Li2Bi2S2TeSe (Pm)

This crystal was derived from NaBiSSe (Pmn21; itself made from PbSe by substitution) by making a 2 + 2 superlattice of Se and Te (001) planes (on the ordered crystal's own axes), then replacing Na by Li.

How was it computed?
VASP relaxed the cell in PBE, with PBE PAW potentials (Li_sv, S, Se, Te, Bi_d), a 520 eV cutoff, Gaussian smearing of 0.1 eV. A copy was also relaxed with the machine-learned potential PET-MAD-S 1.6.

Computing times, on virtual CPUs of a shared server
Method | k-points | One run
PBE (VASP) | 8×4×3 | 3.5 min on 6 CPUs
PET-MAD-S 1.6 | n/a | under 1 s on 1 CPU
One run is the wall time to compute the 16-atom cell from scratch, at fixed geometry with those k-points, plus any analysis of its bands, orbitals and charges, which differs between methods.

The formation energy's elemental references include the S8 molecule.

Where are the atoms?
Monoclinic, Pm (No. 6), with a = 7.793 Å, b = 4.136 Å, c = 12.011 Å, β = 90.1°
Li 1a (0.554, 0, 0.1027), 1a (0.986, 0, 0.0758), 1b (0.787, 1/2, 0.9153), 1b (0.216, 1/2, 0.9052)
S 1a (0.757, 0, 0.3984), 1a (0.258, 0, 0.4134), 1b (0.509, 1/2, 0.5969), 1b (0.005, 1/2, 0.5924)
Te 1a (0.500, 0, 0.8660), 1b (0.259, 1/2, 0.1407)
Se 1a (0.999, 0, 0.8563), 1b (0.765, 1/2, 0.1322)
Bi 1a (0.730, 0, 0.6664), 1a (0.220, 0, 0.6503), 1b (0.974, 1/2, 0.3246), 1b (0.483, 1/2, 0.3634)

What does the calculation predict?
Property | Method and value
Formation energy (eV/atom) | PBE gives −0.539, PET-MAD-S 1.6 gives −0.667
Volume per atom (Å³) | PBE gives 24.19, PET-MAD-S 1.6 gives 24.29
Bulk modulus (GPa) | PET-MAD-S 1.6 gives 20

It has no band gap in PBE.

What is known of its stability?
At 0 K, PET-MAD-S 1.6 finds no imaginary vibration in a supercell of 32 atoms.